Relaxed structures: Co2B

In Co2B, a fraction x of the B atoms was replaced by Al. Every composition used one cell of 12 atoms with 4 of these sites, and the atoms and the lattice relaxed.

Co8AlB3 (P422), spin-polarized, relaxed in PBEsol (VASP):
{"group": "P422", "cell": {"a": 5.04, "c": 4.317}, "sites": [["Al", "1b", 0, 0, 0.5], ["B", "1a", 0, 0, 0], ["B", "1c", 0.5, 0.5, 0], ["B", "1d", 0.5, 0.5, 0.5], ["Co", "8p", 0.1761, 0.3504, 0.7618]]}

Co4AlB (I422), spin-polarized, relaxed in r2SCAN (VASP):
{"group": "I422", "cell": {"a": 5.267, "c": 4.424}, "sites": [["Al", "2b", 0, 0, 0.5], ["B", "2a", 0, 0, 0], ["Co", "8j", 0.1568, 0.3432, 0.75]]}

Co4AlB (I422), spin-polarized, relaxed in PBEsol (VASP):
{"group": "I422", "cell": {"a": 5.228, "c": 4.356}, "sites": [["Al", "2b", 0, 0, 0.5], ["B", "2a", 0, 0, 0], ["Co", "8j", 0.1555, 0.3445, 0.75]]}

Co8Al3B (P422), spin-polarized, relaxed in PBEsol (VASP):
{"group": "P422", "cell": {"a": 5.222, "c": 4.819}, "sites": [["Al", "1a", 0, 0, 0], ["Al", "1b", 0, 0, 0.5], ["Al", "1c", 0.5, 0.5, 0], ["B", "1d", 0.5, 0.5, 0.5], ["Co", "8p", 0.1695, 0.3579, 0.7194]]}

Co2Al (I4/mcm), spin-polarized, relaxed in r2SCAN (VASP):
{"group": "I4/mcm", "cell": {"a": 5.379, "c": 5.031}, "sites": [["Al", "4a", 0, 0, 0.25], ["Co", "8h", 0.1515, 0.3485, 0]]}

Co2Al (I4/mcm), spin-polarized, relaxed in PBEsol (VASP):
{"group": "I4/mcm", "cell": {"a": 5.356, "c": 4.918}, "sites": [["Al", "4a", 0, 0, 0.25], ["Co", "8h", 0.1484, 0.3516, 0]]}
